Relaxed structures: Ga3As2Sb

Films of Ga3As2Sb with (010) faces were cut to different thicknesses. Each has the bulk's composition, and bare surfaces. Indices refer to the conventional cell of the ordered crystal (Imm2). On the cubic axes of the simpler crystal in which As and Sb aren't told apart, (010) is of the type {110}. The in-plane lattice was held at the bulk's, and all atoms relaxed.

Ga3As2Sb (Imm2), relaxed in PBE (GPAW):
{"group": "Imm2", "cell": {"a": 4.189, "b": 12.552, "c": 5.909}, "sites": [["As", "4d", 0, 0.3318, 0.9998], ["Ga", "2b", 0, 0.5, 0.2281], ["Ga", "4d", 0, 0.1747, 0.2607], ["Sb", "2a", 0, 0, 0.0009]]}

The (010) surface of Ga3As2Sb (Imm2), 6.3 Å film, relaxed in PBE (GPAW):
6
Lattice="4.1868 0.0012 0 0.0017 5.9107 0 0 0 17.3884" pbc="T T F"
As 2.095 2.908 6.375
Ga 0.001 4.151 6.925
Sb 0 0.24 8.694
Ga 2.094 1.898 8.694
Ga 0.001 4.151 10.463
As 2.095 2.908 11.014

The (010) surface of Ga3As2Sb (Imm2), 12.5 Å film, relaxed in PBE (GPAW):
12
Lattice="4.1868 0.0012 0 0.0017 5.9107 0 0 0 23.6514" pbc="T T F"
As 2.095 2.848 6.339
Ga 0.001 4.048 6.977
Ga 2.094 1.735 8.592
Sb 0 0.12 8.734
As 2.094 3.045 10.756
Ga 0.001 4.459 10.924
Ga 2.094 1.505 12.727
As 0 0.09 12.896
Sb 2.095 3.076 14.918
Ga 0.001 4.689 15.059
Ga 2.094 1.094 16.675
As 0.002 5.803 17.312

The (010) surface of Ga3As2Sb (Imm2), 18.8 Å film, relaxed in PBE (GPAW):
18
Lattice="4.1868 0.0012 0 0.0017 5.9107 0 0 0 29.9145" pbc="T T F"
As 2.095 2.809 6.342
Ga 0.001 4.014 6.965
Ga 2.094 1.704 8.601
Sb 0 0.089 8.715
As 2.094 3.012 10.767
Ga 0.001 4.427 10.898
Ga 2.094 1.483 12.754
As 0 0.07 12.854
Sb 2.095 3.015 14.957
Ga 0.001 4.624 14.957
As 0 0.07 17.06
Ga 2.094 1.483 17.16
Ga 0.001 4.427 19.017
As 2.094 3.012 19.148
Sb 0 0.089 21.2
Ga 2.094 1.704 21.313
Ga 0.001 4.014 22.949
As 2.095 2.809 23.573
